Relaxed structures: FeCo7

The amount of Al in FeCo7 was varied, by putting it in place of one Co atom (site 3 of 4) in cells of 32 and 8 atoms. In each cell the atoms and the lattice relaxed.

FeCo7 (P-6m2), spin-polarized, relaxed in HSE06:
{"group": "P-6m2", "cell": {"a": 2.521, "c": 16.877}, "sites": [["Co", "1b", 0, 0, 0.5], ["Co", "2g", 0, 0, 0.2478], ["Co", "2h", "1/3", "2/3", 0.1295], ["Co", "2h", "1/3", "2/3", 0.3752], ["Fe", "1a", 0, 0, 0]]}

Al substituting for Co (site 3 of 4) in FeCo7 (P-6m2), 3.57% Al, spin-polarized, relaxed in r2SCAN:
{"group": "P3m1", "cell": {"a": 4.97, "c": 16.381}, "sites": [["Al", "1a", 0, 0, 0.5637], ["Co", "1a", 0, 0, 0.0561], ["Co", "1a", 0, 0, 0.3174], ["Co", "1a", 0, 0, 0.8107], ["Co", "1b", "1/3", "2/3", 0.4381], ["Co", "1b", "1/3", "2/3", 0.6902], ["Co", "1b", "1/3", "2/3", 0.9364], ["Co", "3d", 0.3334, 0.1667, 0.9362], ["Co", "3d", 0.3337, 0.1668, 0.6906], ["Co", "3d", 0.334, 0.167, 0.4374], ["Co", "3d", 0.5, 0, 0.3182], ["Co", "3d", 0.5, 0, 0.0562], ["Co", "3d", 0.5001, 0.0002, 0.8096], ["Co", "3d", 0.501, 0.002, 0.5647], ["Fe", "1b", "1/3", "2/3", 0.187], ["Fe", "3d", 0.3335, 0.1668, 0.1871]]}

Al substituting for Co (site 3 of 4) in FeCo7 (P-6m2), 3.57% Al, spin-polarized, relaxed in PBEsol:
{"group": "P3m1", "cell": {"a": 4.917, "c": 16.071}, "sites": [["Al", "1a", 0, 0, 0.5639], ["Co", "1a", 0, 0, 0.0595], ["Co", "1a", 0, 0, 0.3143], ["Co", "1a", 0, 0, 0.8127], ["Co", "1b", "1/3", "2/3", 0.4405], ["Co", "1b", "1/3", "2/3", 0.6865], ["Co", "1b", "1/3", "2/3", 0.9363], ["Co", "3d", 0, 0.5, 0.0585], ["Co", "3d", 0.3337, 0.1669, 0.9357], ["Co", "3d", 0.3344, 0.1672, 0.4369], ["Co", "3d", 0.3353, 0.1676, 0.6904], ["Co", "3d", 0.5001, 0.0001, 0.8119], ["Co", "3d", 0.5001, 0.0001, 0.3158], ["Co", "3d", 0.5003, 0.0005, 0.5636], ["Fe", "1b", "1/3", "2/3", 0.1862], ["Fe", "3d", 0.3332, 0.1666, 0.1872]]}

Al substituting for Co (site 3 of 4) in FeCo7 (P-6m2), 14.3% Al, spin-polarized, relaxed in r2SCAN:
8
Lattice="2.5298 0 0 -1.2649 2.1909 0 0 0 16.2762" pbc="T T T"
Co 1.265 0.73 0.911
Fe 0 1.461 3.039
Co 1.265 0.73 5.177
Co 0 1.461 7.113
Al 1.265 0.73 9.183
Co 0 1.461 11.253
Co 1.265 0.73 13.183
Co 0 1.461 15.246

Al substituting for Co (site 3 of 4) in FeCo7 (P-6m2), 14.3% Al, spin-polarized, relaxed in PBEsol:
8
Lattice="2.5128 0 0 -1.2564 2.1762 0 0 0 15.8" pbc="T T T"
Co 1.256 0.725 0.94
Fe 0 1.451 2.958
Co 1.256 0.725 4.982
Co 0 1.451 6.912
Al 1.256 0.725 8.904
Co 0 1.451 10.895
Co 1.256 0.725 12.83
Co 0 1.451 14.78

Al substituting for Co (site 3 of 4) in FeCo7 (P-6m2), 14.3% Al, spin-polarized, relaxed in HSE06:
8
Lattice="2.6269 0 0 -1.3135 2.275 0 0 0 16.5862" pbc="T T T"
Co 1.313 0.758 0.894
Fe 0 1.517 3.027
Co 1.313 0.758 5.259
Co 0 1.517 7.31
Al 1.313 0.758 9.399
Co 0 1.517 11.484
Co 1.313 0.758 13.434
Co 0 1.517 15.538
